Relaxed structures: LaBa2NbO6

In LaBa2NbO6, every La atom was replaced by Sc, Y, Ce or Bi. Each began in the structure of LaBa2NbO6, and the atoms and the lattice relaxed within its symmetry.

LaBa2NbO6 (P4/mmm), unstable to distortion according to a learned potential, relaxed in PBE (VASP):
{"group": "P4/mmm", "cell": {"a": 4.392, "c": 8.794}, "sites": [["Ba", "2h", 0.5, 0.5, 0.2472], ["La", "1b", 0, 0, 0.5], ["Nb", "1a", 0, 0, 0], ["O", "2e", 0, 0.5, 0.5], ["O", "2f", 0, 0.5, 0], ["O", "2g", 0, 0, 0.2168]]}

YBa2NbO6 (P4/mmm), unstable to distortion according to a learned potential, relaxed in PBE (VASP):
{"group": "P4/mmm", "cell": {"a": 4.272, "c": 8.514}, "sites": [["Ba", "2h", 0.5, 0.5, 0.2648], ["Nb", "1a", 0, 0, 0], ["O", "2e", 0, 0.5, 0.5], ["O", "2f", 0, 0.5, 0], ["O", "2g", 0, 0, 0.2258], ["Y", "1b", 0, 0, 0.5]]}

BiBa2NbO6 (P4/mmm), unstable to distortion according to a learned potential, relaxed in PBE (VASP):
{"group": "P4/mmm", "cell": {"a": 4.328, "c": 8.645}, "sites": [["Ba", "2h", 0.5, 0.5, 0.2478], ["Bi", "1b", 0, 0, 0.5], ["Nb", "1a", 0, 0, 0], ["O", "2e", 0, 0.5, 0.5], ["O", "2f", 0, 0.5, 0], ["O", "2g", 0, 0, 0.2226]]}

BiBa2NbO6 (P4/mmm), unstable to distortion according to a learned potential, relaxed in PBEsol (SIESTA):
{"group": "P4/mmm", "cell": {"a": 4.291, "c": 8.553}, "sites": [["Ba", "2h", 0.5, 0.5, 0.2491], ["Bi", "1b", 0, 0, 0.5], ["Nb", "1a", 0, 0, 0], ["O", "2e", 0, 0.5, 0.5], ["O", "2f", 0, 0.5, 0], ["O", "2g", 0, 0, 0.224]]}
